Relaxed structures from a DFT study of Ta on Sb's site in Sb2Te3 (R-3m)

They can include metastable forms and reference structures, such as a clean host or a free molecule. Learned potentials proposed many of the starting structures, and made any amorphous part.

A periodic cell (Sb19TaTe30, charge +1, net moment 1 μB), relaxed in DD-RSH-CAM:
50
Lattice="10.7161 -3.7122 0 -4.2864 2.4748 -10.3073 0 14.8487 0" pbc="T T T"
Te -2.165 6.193 -10.258
Te 2.143 6.175 -10.284
Te 6.431 6.186 -10.287
Te -0.004 9.883 -10.295
Te 4.282 9.896 -10.301
Te 0.129 2.397 -10.188
Te 4.132 2.416 -10.161
Te 2.153 13.768 -10.216
Ta 2.132 1.238 -8.52
Sb 4.277 12.329 -8.356
Sb -2.149 16.113 -8.389
Sb 6.389 1.251 -8.315
Sb -0.046 4.968 -8.294
Sb 4.293 4.957 -8.269
Sb 2.159 8.637 -8.326
Sb -2.128 8.675 -8.285
Sb 6.457 8.663 -8.331
Sb 0.035 12.347 -8.34
Te 2.108 3.487 -6.86
Te 0.171 14.938 -6.87
Te 4.065 0.094 -6.839
Te 6.41 11.175 -6.671
Te -2.186 3.721 -6.626
Te 6.415 3.726 -6.608
Te -0.003 7.422 -6.604
Te 4.292 7.45 -6.613
Te 2.136 11.15 -6.64
Te -2.132 11.196 -6.608
Te 6.444 -1.213 -3.74
Te 8.587 2.465 -3.655
Te 6.448 6.172 -3.657
Te 0.01 9.864 -3.656
Te 4.293 9.881 -3.692
Te 8.616 9.903 -3.706
Te 2.162 13.594 -3.692
Te 0.042 2.497 -3.633
Te 4.307 2.492 -3.637
Te 2.146 6.157 -3.61
Sb 6.437 8.636 -2.053
Sb 8.569 -2.478 -2.03
Sb 2.115 1.233 -1.996
Sb 6.427 1.255 -2.027
Sb 0.018 12.364 -1.974
Sb 4.291 12.356 -2.043
Sb 0.021 5.004 -1.95
Sb 4.295 4.971 -1.871
Sb 8.576 4.962 -1.927
Sb 2.126 8.667 -1.939
Te 10.71 -3.705 -0.011
Te 2.148 11.149 -0.016

A periodic cell (Sb19TaTe30, net moment 2 μB), relaxed in DD-RSH-CAM:
50
Lattice="10.7161 -3.7122 0 -4.2864 2.4748 -10.3073 0 14.8487 0" pbc="T T T"
Te -2.165 6.199 -10.27
Te 2.138 6.169 -10.293
Te 6.431 6.188 -10.287
Te 0.005 9.879 -10.296
Te 4.291 9.906 -10.296
Te 0.136 2.402 -10.206
Te 4.131 2.42 -10.172
Te 2.156 13.759 -10.217
Ta 2.136 1.245 -8.527
Sb -2.135 16.107 -8.4
Sb 6.387 1.232 -8.324
Sb -0.006 4.96 -8.283
Sb 4.294 4.961 -8.268
Sb 2.168 8.642 -8.335
Sb -2.121 8.67 -8.298
Sb 6.474 8.678 -8.347
Sb 0.024 12.348 -8.343
Sb 4.285 12.362 -8.327
Te 2.115 3.482 -6.861
Te 0.177 14.939 -6.894
Te 4.067 0.116 -6.834
Te 6.42 11.18 -6.662
Te -2.182 3.726 -6.639
Te 6.422 3.727 -6.62
Te 0.003 7.429 -6.609
Te 4.302 7.456 -6.63
Te -2.124 11.189 -6.614
Te 2.139 11.155 -6.641
Te 6.438 -1.242 -3.743
Te 0.013 9.845 -3.654
Te 4.297 9.873 -3.694
Te 8.598 9.903 -3.701
Te 2.161 13.601 -3.678
Te 0.037 2.49 -3.628
Te 4.305 2.485 -3.625
Te 8.584 2.48 -3.644
Te 2.126 6.146 -3.594
Te 6.455 6.185 -3.647
Sb 8.539 -2.473 -2.009
Sb 2.105 1.232 -1.987
Sb 6.416 1.251 -2.018
Sb 6.421 8.65 -2.043
Sb 0.006 12.366 -1.99
Sb 4.296 12.355 -2.013
Sb -0.007 4.984 -1.936
Sb 4.284 4.975 -1.876
Sb 8.564 4.964 -1.908
Sb 2.117 8.656 -1.944
Te 2.151 11.146 -0.025
Te -0.006 14.846 -0.019
